Relaxed structures: Ca2RhNiGe2

In Ca2RhNiGe2, one Rh atom in 4 was replaced by Fe, Ag or Pt. All runs used one cell of 24 atoms, in which the atoms and the lattice relaxed.

Ca2RhNiGe2 (P-4m2), relaxed in PBEsol:
{"group": "P-4m2", "cell": {"a": 4.047, "c": 7.042}, "sites": [["Ca", "2g", 0, 0.5, 0.3264], ["Ge", "2g", 0, 0.5, 0.8027], ["Ni", "1a", 0, 0, 0], ["Rh", "1b", 0.5, 0.5, 0]]}

Fe substituting for Rh in Ca2RhNiGe2 (P-4m2), 1 in 4, spin-polarized, relaxed in r2SCAN:
{"group": "I-4m2", "cell": {"a": 8.369, "c": 13.482}, "sites": [["Ca", "8i", 0, 0.2511, 0.8397], ["Ca", "8i", 0, 0.2523, 0.3384], ["Fe", "2a", 0, 0, 0], ["Ge", "8i", 0, 0.244, 0.0955], ["Ge", "8i", 0, 0.2491, 0.5972], ["Ni", "8g", 0.2452, 0.2452, 0.5], ["Rh", "2b", 0, 0, 0.5], ["Rh", "4f", 0, 0.5, 0.5007]]}

Fe substituting for Rh in Ca2RhNiGe2 (P-4m2), 1 in 4, spin-polarized, relaxed in PBEsol:
{"group": "I-4m2", "cell": {"a": 8.225, "c": 13.551}, "sites": [["Ca", "8i", 0, 0.2501, 0.8381], ["Ca", "8i", 0, 0.2528, 0.3378], ["Fe", "2a", 0, 0, 0], ["Ge", "8i", 0, 0.242, 0.0942], ["Ge", "8i", 0, 0.2492, 0.5994], ["Ni", "8g", 0.2465, 0.2465, 0.5], ["Rh", "2b", 0, 0, 0.5], ["Rh", "4f", 0, 0.5, 0.5007]]}

Ag substituting for Rh in Ca2RhNiGe2 (P-4m2), 1 in 4, relaxed in r2SCAN:
{"group": "I-4m2", "cell": {"a": 8.454, "c": 13.453}, "sites": [["Ag", "2a", 0, 0, 0], ["Ca", "8i", 0, 0.2483, 0.3379], ["Ca", "8i", 0, 0.2508, 0.8401], ["Ge", "8i", 0, 0.2501, 0.5944], ["Ge", "8i", 0, 0.2586, 0.1016], ["Ni", "8g", 0.2457, 0.2457, 0.5], ["Rh", "2b", 0, 0, 0.5], ["Rh", "4f", 0, 0.5, 0.5001]]}

Ag substituting for Rh in Ca2RhNiGe2 (P-4m2), 1 in 4, relaxed in PBEsol:
{"group": "I-4m2", "cell": {"a": 8.354, "c": 13.446}, "sites": [["Ag", "2a", 0, 0, 0], ["Ca", "8i", 0, 0.2479, 0.3372], ["Ca", "8i", 0, 0.2509, 0.8387], ["Ge", "8i", 0, 0.2498, 0.5956], ["Ge", "8i", 0, 0.258, 0.1019], ["Ni", "8g", 0.2467, 0.2467, 0.5], ["Rh", "2b", 0, 0, 0.5], ["Rh", "4f", 0, 0.5, 0.5002]]}

Pt substituting for Rh in Ca2RhNiGe2 (P-4m2), 1 in 4, relaxed in r2SCAN:
{"group": "I-4m2", "cell": {"a": 8.398, "c": 13.49}, "sites": [["Ca", "8i", 0, 0.249, 0.3387], ["Ca", "8i", 0, 0.2498, 0.8391], ["Ge", "8i", 0, 0.2499, 0.596], ["Ge", "8i", 0, 0.2537, 0.099], ["Ni", "8g", 0.2491, 0.2491, 0.5], ["Pt", "2a", 0, 0, 0], ["Rh", "2b", 0, 0, 0.5], ["Rh", "4f", 0, 0.5, 0.5002]]}

Pt substituting for Rh in Ca2RhNiGe2 (P-4m2), 1 in 4, relaxed in PBEsol:
{"group": "I-4m2", "cell": {"a": 8.29, "c": 13.517}, "sites": [["Ca", "8i", 0, 0.2486, 0.3377], ["Ca", "8i", 0, 0.25, 0.8378], ["Ge", "8i", 0, 0.25, 0.5969], ["Ge", "8i", 0, 0.2537, 0.1003], ["Ni", "8g", 0.25, 0.25, 0.5], ["Pt", "2a", 0, 0, 0], ["Rh", "2b", 0, 0, 0.5], ["Rh", "4f", 0, 0.5, 0]]}
